Relaxed structures: MgPtAs

One point defect at a time was put into MgPtAs: Mg vacancy; Mg-on-Pt antisite; As-on-Pt antisite. The perfect cell has 48 atoms. Its lattice was held, and the atoms relaxed.

MgPtAs (F-43m), relaxed in PBEsol (VASP):
{"group": "F-43m", "cell": {"a": 6.046}, "sites": [["As", "4b", 0, 0, 0.5], ["Mg", "4a", 0, 0, 0], ["Pt", "4d", 0.25, 0.25, 0.75]]}

MgPtAs (F-43m), relaxed in r2SCAN+SOC (our DFT code):
{"group": "F-43m", "cell": {"a": 6.053}, "sites": [["As", "4b", 0, 0, 0.5], ["Mg", "4a", 0, 0, 0], ["Pt", "4d", 0.25, 0.25, 0.75]]}

A neutral Mg vacancy in MgPtAs (F-43m), 48-atom cell, relaxed in r2SCAN (our DFT code):
{"group": "I-43m", "cell": {"a": 12.12}, "sites": [["As", "8c", 0.2393, 0.2393, 0.2393], ["As", "12d", 0, 0.25, 0.5], ["As", "12e", 0, 0, 0.2556], ["Mg", "6b", 0, 0, 0.5], ["Mg", "24g", 0.0154, 0.241, 0.759], ["Pt", "8c", 0.0869, 0.0869, 0.9131], ["Pt", "24g", 0.1254, 0.1254, 0.3711]]}

A neutral Mg vacancy in MgPtAs (F-43m), 48-atom cell, relaxed in PBEsol (VASP):
{"group": "I-43m", "cell": {"a": 12.092}, "sites": [["As", "8c", 0.2391, 0.2391, 0.2391], ["As", "12d", 0, 0.25, 0.5], ["As", "12e", 0, 0, 0.2558], ["Mg", "6b", 0, 0, 0.5], ["Mg", "24g", 0.0159, 0.2407, 0.7593], ["Pt", "8c", 0.086, 0.086, 0.914], ["Pt", "24g", 0.1253, 0.1253, 0.3712]]}

A neutral Mg-on-Pt antisite in MgPtAs (F-43m), 48-atom cell, relaxed in r2SCAN (our DFT code):
{"group": "I-43m", "cell": {"a": 12.12}, "sites": [["As", "8c", 0.1277, 0.1277, 0.8723], ["As", "24g", 0.1227, 0.3751, 0.6249], ["Mg", "2a", 0, 0, 0], ["Mg", "8c", 0.1368, 0.1368, 0.1368], ["Mg", "24g", 0.1246, 0.1246, 0.6258], ["Pt", "6b", 0, 0, 0.5], ["Pt", "24g", 0.0001, 0.2513, 0.2513]]}

A neutral Mg-on-Pt antisite in MgPtAs (F-43m), 48-atom cell, relaxed in PBEsol (VASP):
{"group": "I-43m", "cell": {"a": 12.092}, "sites": [["As", "8c", 0.1288, 0.1288, 0.8712], ["As", "24g", 0.1229, 0.3751, 0.6249], ["Mg", "2a", 0, 0, 0], ["Mg", "8c", 0.1358, 0.1358, 0.1358], ["Mg", "24g", 0.1247, 0.1247, 0.6254], ["Pt", "6b", 0, 0, 0.5], ["Pt", "24g", 0.0001, 0.251, 0.749]]}

A neutral As-on-Pt antisite in MgPtAs (F-43m), 48-atom cell, relaxed in r2SCAN (our DFT code):
{"group": "I-43m", "cell": {"a": 12.12}, "sites": [["As", "2a", 0, 0, 0], ["As", "8c", 0.1329, 0.1329, 0.8671], ["As", "24g", 0.1244, 0.1244, 0.3745], ["Mg", "8c", 0.1306, 0.1306, 0.1306], ["Mg", "24g", 0.1194, 0.3738, 0.3738], ["Pt", "6b", 0, 0, 0.5], ["Pt", "24g", 0.0046, 0.2478, 0.7522]]}

A neutral As-on-Pt antisite in MgPtAs (F-43m), 48-atom cell, relaxed in PBEsol (VASP):
{"group": "I-43m", "cell": {"a": 12.092}, "sites": [["As", "2a", 0, 0, 0], ["As", "8c", 0.1326, 0.1326, 0.8674], ["As", "24g", 0.1244, 0.1244, 0.3746], ["Mg", "8c", 0.1304, 0.1304, 0.1304], ["Mg", "24g", 0.1198, 0.3739, 0.3739], ["Pt", "6b", 0, 0, 0.5], ["Pt", "24g", 0.0041, 0.2481, 0.7519]]}

A neutral As-on-Pt antisite in MgPtAs (F-43m), 48-atom cell, relaxed in r2SCAN+SOC (our DFT code):
{"group": "I-43m", "cell": {"a": 12.107}, "sites": [["As", "2a", 0, 0, 0], ["As", "8c", 0.1334, 0.1334, 0.8666], ["As", "24g", 0.1242, 0.1242, 0.3744], ["Mg", "8c", 0.1302, 0.1302, 0.1302], ["Mg", "24g", 0.1194, 0.3738, 0.3738], ["Pt", "6b", 0, 0, 0.5], ["Pt", "24g", 0.0046, 0.2479, 0.7521]]}
